Relaxed structures: In6TeS2Se3

The amount of Cl in a sheet of In6TeS2Se3 was varied, by putting it in place of one Se atom (site 1 of 3) in cells of 36 and 24 atoms. In each cell the atoms and the in-plane lattice relaxed.

A sheet of In6TeS2Se3, relaxed in r2SCAN:
12
Lattice="10.6404 0.0039 0 -0.7686 3.9666 0 0 0 18.693" pbc="T T F"
Se 2.275 0.441 6.541
Se 5.396 3.103 6.607
S 9.143 1.772 6.803
In 3.058 2.65 7.792
In 0.014 0.003 7.866
In 6.894 1.336 7.905
In 3.041 2.647 10.587
In 0.117 0.023 10.658
In 6.831 1.324 10.706
S 2.375 0.46 11.708
Se 5.263 3.078 11.928
Te 9.194 1.781 12.197

A sheet of In6TeS2Se3, relaxed in PBEsol:
12
Lattice="10.5334 0.004 0 -0.7607 3.9263 0 0 0 18.693" pbc="T T F"
Se 2.255 0.437 6.536
Se 5.341 3.072 6.6
S 9.05 1.754 6.79
In 3.028 2.623 7.81
In 0.015 0.003 7.873
In 6.824 1.322 7.917
In 0.115 0.022 10.643
In 3.009 2.62 10.583
In 6.763 1.31 10.693
S 2.349 0.455 11.724
Se 5.213 3.047 11.938
Te 9.102 1.763 12.193

A sheet of In6TeS2Se3, relaxed in HSE06:
12
Lattice="10.6478 0.0048 0 -0.7687 3.9675 0 0 0 18.693" pbc="T T F"
Se 2.278 0.441 6.551
Se 5.399 3.104 6.615
S 9.151 1.773 6.816
In 3.061 2.651 7.794
In 0.015 0.003 7.865
In 6.899 1.337 7.901
In 3.044 2.648 10.591
In 0.118 0.023 10.659
In 6.835 1.324 10.704
S 2.375 0.46 11.698
Se 5.269 3.079 11.92
Te 9.198 1.782 12.184

Cl substituting for Se (site 1 of 3) in a sheet of In6TeS2Se3, 11.1% Cl, relaxed in r2SCAN:
36
Lattice="9.0894 7.9922 0 -11.4166 4.0191 0 0 0 18.693" pbc="T T F"
Se -5.241 3.118 6.608
Se -9.13 4.452 6.574
Se 1.507 4.456 6.574
Se -5.986 7.148 6.608
Se 4.616 7.146 6.608
Se 0.763 8.456 6.581
S -1.482 1.79 6.843
S -2.216 5.803 6.791
S -2.991 9.805 6.791
In -7.573 2.69 7.823
In -4.476 5.34 7.828
In -8.339 6.693 7.752
In 2.293 6.672 7.823
In -5.261 9.39 7.828
In -3.741 1.352 7.923
In -11.4 4.026 7.892
In -0.758 4.004 7.892
In -1.513 8.015 7.856
In 2.813 2.622 10.54
In -4.517 5.215 10.634
In 6.071 5.472 10.634
In 2.23 6.658 10.624
In 1.453 10.672 10.624
In -11.322 4.038 10.693
In -0.681 4.022 10.693
In -1.427 8.032 10.652
In 5.232 9.322 10.731
Cl -6.204 7.106 11.661
S 0.818 8.467 11.736
S -9.051 4.478 11.769
S 1.59 4.462 11.769
Se -5.395 3.129 11.957
Se 4.478 7.079 11.957
Te -1.478 1.791 12.211
Te -2.251 5.825 12.208
Te -3.015 9.771 12.208

Cl substituting for Se (site 1 of 3) in a sheet of In6TeS2Se3, 11.1% Cl, relaxed in PBEsol:
36
Lattice="8.9965 7.9114 0 -11.3003 3.9789 0 0 0 18.693" pbc="T T F"
Se -5.188 3.084 6.601
Se -9.037 4.403 6.567
Se 1.49 4.415 6.567
Se -5.925 7.076 6.608
Se 4.568 7.077 6.601
Se 0.761 8.372 6.577
S -1.468 1.772 6.834
S -2.189 5.744 6.779
S -2.957 9.708 6.779
In -7.494 2.665 7.842
In -4.427 5.282 7.839
In -8.259 6.624 7.765
In 2.272 6.604 7.842
In -5.205 9.3 7.839
In -3.704 1.338 7.937
In -11.283 3.986 7.904
In -0.749 3.963 7.904
In -1.496 7.935 7.864
In 2.769 2.593 10.53
In -4.46 5.153 10.62
In 6.015 5.429 10.62
In 2.204 6.59 10.62
In -1.412 7.951 10.636
In 1.434 10.564 10.62
In -11.211 3.997 10.683
In -0.679 3.98 10.683
In 5.176 9.227 10.72
Cl -6.13 7.037 11.624
S -8.964 4.431 11.785
S 1.569 4.417 11.785
S 0.807 8.381 11.752
Se -5.34 3.097 11.969
Se 4.431 7.008 11.969
Te -1.468 1.772 12.212
Te -2.227 5.772 12.208
Te -2.982 9.668 12.208

Cl substituting for Se (site 1 of 3) in a sheet of In6TeS2Se3, 11.1% Cl, relaxed in HSE06:
36
Lattice="9.107 8.0037 0 -11.4372 4.0232 0 0 0 18.693" pbc="T T F"
Se -5.254 3.119 6.616
Se -9.148 4.454 6.586
Se 1.507 4.464 6.586
Se -6.003 7.156 6.631
Se 4.621 7.157 6.616
Se 0.764 8.467 6.594
S -2.222 5.81 6.808
S -2.999 9.817 6.808
S -1.485 1.792 6.86
In -7.587 2.692 7.825
In -4.484 5.341 7.825
In -8.363 6.698 7.752
In 2.298 6.681 7.825
In -5.272 9.406 7.825
In -3.749 1.353 7.918
In -11.422 4.028 7.891
In -0.761 4.01 7.891
In -1.518 8.025 7.855
In 2.819 2.626 10.543
In -4.512 5.207 10.632
In 6.089 5.497 10.632
In 2.237 6.667 10.629
In 1.458 10.686 10.629
In -11.339 4.042 10.695
In -0.679 4.028 10.695
In -1.428 8.042 10.653
In 5.243 9.335 10.729
Cl -6.204 7.117 11.625
S 0.818 8.477 11.723
S -9.068 4.485 11.756
S 1.594 4.466 11.756
Se -5.401 3.128 11.95
Se 4.488 7.093 11.95
Te -1.482 1.793 12.195
Te -2.252 5.832 12.196
Te -3.018 9.785 12.196

Cl substituting for Se (site 1 of 3) in a sheet of In6TeS2Se3, 16.7% Cl, relaxed in r2SCAN:
24
Lattice="10.663 0.0025 0 -1.5414 7.9751 0 0 0 18.693" pbc="T T F"
Se 2.251 0.427 6.595
Se 5.415 3.12 6.63
Se 1.497 4.444 6.579
Se 4.585 7.099 6.563
S 9.183 1.781 6.823
S 8.417 5.775 6.833
In 6.919 1.298 7.845
In 3.062 2.66 7.756
In 6.133 5.374 7.841
In 2.282 6.655 7.826
In 10.643 0.003 7.937
In -0.764 3.982 7.891
In 2.912 2.633 10.542
In 7.002 1.101 10.622
In 6.147 5.586 10.619
In 2.262 6.648 10.632
In 0.121 0.035 10.735
In -0.645 3.995 10.691
Cl 5.283 3.101 11.594
S 2.417 0.49 11.78
S 1.625 4.439 11.759
Se 4.469 7.066 12.015
Te 8.444 5.756 12.236
Te 9.182 1.803 12.254

Cl substituting for Se (site 1 of 3) in a sheet of In6TeS2Se3, 16.7% Cl, relaxed in PBEsol:
24
Lattice="10.5514 -0.0004 0 -1.5274 7.9015 0 0 0 18.693" pbc="T T F"
Se 2.231 0.419 6.588
Se 5.363 3.089 6.638
Se 1.481 4.407 6.571
Se 4.532 7.03 6.551
S 9.09 1.761 6.811
S 8.331 5.721 6.825
In 3.025 2.635 7.77
In 2.259 6.593 7.844
In 10.535 0.003 7.947
In 6.85 1.274 7.86
In -0.754 3.944 7.9
In 6.067 5.331 7.854
In 2.866 2.605 10.533
In 6.929 1.081 10.616
In 6.078 5.539 10.611
In 2.232 6.586 10.627
In 0.109 0.037 10.724
In -0.636 3.956 10.677
Cl 5.24 3.073 11.561
S 2.386 0.482 11.793
S 1.606 4.399 11.778
Se 4.418 6.998 12.031
Te 8.356 5.697 12.232
Te 9.084 1.789 12.257

Cl substituting for Se (site 1 of 3) in a sheet of In6TeS2Se3, 16.7% Cl, relaxed in HSE06:
24
Lattice="10.7108 0.0171 0 -1.5373 7.9331 0 0 0 18.693" pbc="T T F"
Se 4.609 7.065 6.52
Se 2.294 0.456 6.602
Se 1.547 4.406 6.588
Se 5.476 3.116 6.656
S 9.247 1.798 6.801
S 8.489 5.755 6.799
In 6.991 1.279 7.845
In 3.135 2.666 7.796
In 6.198 5.389 7.842
In 2.331 6.627 7.795
In 0.007 0.006 7.885
In -0.737 3.971 7.865
In 2.957 2.628 10.597
In 2.312 6.626 10.597
In 0.106 0.008 10.682
In 6.929 1.28 10.667
In -0.668 3.996 10.668
In 6.138 5.36 10.664
S 2.396 0.453 11.728
S 1.602 4.441 11.712
Cl 5.111 3.054 11.948
Se 4.549 7.049 11.928
Te 9.248 1.795 12.199
Te 8.469 5.75 12.212
